Relaxed structures: InAlP2

In InAlP2, one Al atom in 8 (site 1 of 2) was replaced by Mg, Si or Sn. All runs used one cell of 32 atoms, in which the atoms and the lattice relaxed.

Mg substituting for Al (site 1 of 2) in InAlP2 (P3m1), 1 in 8, relaxed in PBE:
{"group": "P3m1", "cell": {"a": 8.093, "c": 13.382}, "sites": [["Al", "1a", 0, 0, 0.5113], ["Al", "3d", 0.1694, 0.3388, 0.7442], ["Al", "3d", 0.5011, 0.0021, 0.5076], ["In", "1a", 0, 0, 0.9871], ["In", "1c", "2/3", "1/3", 0.2554], ["In", "3d", 0.0034, 0.5017, 0.9889], ["In", "3d", 0.1659, 0.3317, 0.2559], ["Mg", "1c", "2/3", "1/3", 0.7428], ["P", "1a", 0, 0, 0.3316], ["P", "1a", 0, 0, 0.7954], ["P", "1c", "2/3", "1/3", 0.0633], ["P", "1c", "2/3", "1/3", 0.5546], ["P", "3d", 0.0013, 0.5007, 0.3281], ["P", "3d", 0.0113, 0.5056, 0.7998], ["P", "3d", 0.1656, 0.3311, 0.0651], ["P", "3d", 0.1673, 0.3346, 0.5634]]}

Sn substituting for Al (site 1 of 2) in InAlP2 (P3m1), 1 in 8, relaxed in PBE:
{"group": "P3m1", "cell": {"a": 8.159, "c": 13.321}, "sites": [["Al", "1a", 0, 0, 0.5075], ["Al", "3d", 0.0019, 0.5009, 0.5063], ["Al", "3d", 0.1666, 0.3331, 0.7405], ["In", "1a", 0, 0, 0.9906], ["In", "1c", "2/3", "1/3", 0.2547], ["In", "3d", 0.0046, 0.5023, 0.9948], ["In", "3d", 0.1663, 0.3327, 0.2578], ["P", "1a", 0, 0, 0.3289], ["P", "1a", 0, 0, 0.7957], ["P", "1c", "2/3", "1/3", 0.06], ["P", "1c", "2/3", "1/3", 0.5538], ["P", "3d", 0.0252, 0.5126, 0.8007], ["P", "3d", 0.1653, 0.3306, 0.0649], ["P", "3d", 0.1667, 0.3334, 0.5611], ["P", "3d", 0.5003, 0.0006, 0.3273], ["Sn", "1c", "2/3", "1/3", 0.7486]]}
